Relaxed structures: V3Si

One point defect at a time was put into V3Si: Si vacancy; V vacancy; Si-on-V antisite. The perfect cell has 32 atoms. Its lattice was held, and the atoms relaxed.

A neutral Si vacancy in V3Si (Pm-3n), 32-atom cell, relaxed in r2SCAN (VASP):
{"group": "Im-3", "cell": {"a": 9.365}, "sites": [["Si", "6b", 0, 0, 0.5], ["Si", "8c", 0.25, 0.25, 0.25], ["V", "24g", 0, 0.124, 0.2552], ["V", "24g", 0, 0.3726, 0.2494]]}

A neutral V vacancy in V3Si (Pm-3n), 32-atom cell, relaxed in r2SCAN (VASP):
{"group": "I-4m2", "cell": {"a": 9.365, "c": 9.365}, "sites": [["Si", "8i", 0, 0.2428, 0.8764], ["Si", "8i", 0, 0.2529, 0.378], ["V", "2a", 0, 0, 0], ["V", "2b", 0, 0, 0.5], ["V", "2c", 0, 0.5, 0.25], ["V", "4e", 0, 0, 0.2515], ["V", "4f", 0, 0.5, 0.5199], ["V", "16j", 0.1236, 0.2523, 0.1248], ["V", "16j", 0.1272, 0.2469, 0.625]]}

A neutral Si-on-V antisite in V3Si (Pm-3n), 32-atom cell, relaxed in r2SCAN (VASP):
{"group": "I-4m2", "cell": {"a": 9.365, "c": 9.365}, "sites": [["Si", "2d", 0, 0.5, 0.75], ["Si", "8i", 0, 0.2425, 0.8802], ["Si", "8i", 0, 0.2489, 0.3749], ["V", "2a", 0, 0, 0], ["V", "2b", 0, 0, 0.5], ["V", "2c", 0, 0.5, 0.25], ["V", "4e", 0, 0, 0.2517], ["V", "4f", 0, 0.5, 0.0048], ["V", "16j", 0.1242, 0.2514, 0.6243], ["V", "16j", 0.1258, 0.2498, 0.1252]]}

A neutral Si-on-V antisite in V3Si (Pm-3n), 32-atom cell, relaxed in PBEsol (Quantum ESPRESSO):
{"group": "I-4m2", "cell": {"a": 9.296, "c": 9.296}, "sites": [["Si", "2d", 0, 0.5, 0.75], ["Si", "8i", 0, 0.2428, 0.8805], ["Si", "8i", 0, 0.2485, 0.3747], ["V", "2a", 0, 0, 0], ["V", "2b", 0, 0, 0.5], ["V", "2c", 0, 0.5, 0.25], ["V", "4e", 0, 0, 0.2514], ["V", "4f", 0, 0.5, 0.0066], ["V", "16j", 0.1238, 0.2518, 0.6244], ["V", "16j", 0.1261, 0.2496, 0.1253]]}
